Relaxed structures: GeSSe

In GeSSe, one Ge atom in 9 was replaced by Sb or Ta. All runs used one cell of 27 atoms, in which the atoms and the lattice relaxed.

GeSSe (P3m1), relaxed in r2SCAN+D3(BJ) (VASP):
{"group": "P3m1", "cell": {"a": 3.501, "c": 5.985}, "sites": [["Ge", "1b", "1/3", "2/3", 0.0075], ["S", "1a", 0, 0, 0.2357], ["Se", "1c", "2/3", "1/3", 0.7568]]}

Sb substituting for Ge in GeSSe (P3m1), 1 in 9, relaxed in r2SCAN+D3(BJ) (VASP):
{"group": "R3m", "cell": {"a": 10.584, "c": 18.121}, "sites": [["Ge", "3a", 0, 0, 0.2201], ["Ge", "3a", 0, 0, 0.5531], ["Ge", "18c", 0.0001, 0.3372, 0.8863], ["S", "9b", 0.0997, 0.5499, 0.4748], ["S", "9b", 0.1108, 0.5554, 0.8107], ["S", "9b", 0.1109, 0.2218, 0.4781], ["Sb", "3a", 0, 0, 0.8859], ["Se", "9b", 0.2172, 0.4345, 0.6385], ["Se", "9b", 0.2221, 0.111, 0.3024], ["Se", "9b", 0.2222, 0.4444, 0.3032]]}

Sb substituting for Ge in GeSSe (P3m1), 1 in 9, relaxed in PBE+D3(BJ) (VASP):
{"group": "R3m", "cell": {"a": 10.604, "c": 17.619}, "sites": [["Ge", "3a", 0, 0, 0.2195], ["Ge", "3a", 0, 0, 0.5531], ["Ge", "18c", 0.0002, 0.3373, 0.8861], ["S", "9b", 0.1001, 0.55, 0.4716], ["S", "9b", 0.1108, 0.2216, 0.4749], ["S", "9b", 0.1111, 0.2222, 0.1405], ["Sb", "3a", 0, 0, 0.8866], ["Se", "9b", 0.2169, 0.4337, 0.6421], ["Se", "9b", 0.2219, 0.1109, 0.3057], ["Se", "9b", 0.2222, 0.1111, 0.64]]}

Ta substituting for Ge in GeSSe (P3m1), 1 in 9, relaxed in r2SCAN+D3(BJ) (VASP):
{"group": "R3m", "cell": {"a": 10.579, "c": 18.163}, "sites": [["Ge", "3a", 0, 0, 0.221], ["Ge", "3a", 0, 0, 0.5567], ["Ge", "18c", 0.0063, 0.3373, 0.2236], ["S", "9b", 0.1015, 0.5507, 0.4721], ["S", "9b", 0.1081, 0.5541, 0.8139], ["S", "9b", 0.1088, 0.2176, 0.4808], ["Se", "9b", 0.2101, 0.105, 0.9636], ["Se", "9b", 0.2214, 0.4429, 0.9699], ["Se", "9b", 0.222, 0.4441, 0.307], ["Ta", "3a", 0, 0, 0.8591]]}

Ta substituting for Ge in GeSSe (P3m1), 1 in 9, relaxed in PBE+D3(BJ) (VASP):
{"group": "R3m", "cell": {"a": 10.597, "c": 17.717}, "sites": [["Ge", "3a", 0, 0, 0.2213], ["Ge", "3a", 0, 0, 0.5565], ["Ge", "18c", 0.0062, 0.3374, 0.2237], ["S", "9b", 0.1013, 0.5507, 0.469], ["S", "9b", 0.1084, 0.5542, 0.8111], ["S", "9b", 0.1088, 0.2176, 0.4777], ["Se", "9b", 0.2072, 0.1036, 0.966], ["Se", "9b", 0.2215, 0.4429, 0.9735], ["Se", "9b", 0.222, 0.4441, 0.3104], ["Ta", "3a", 0, 0, 0.857]]}
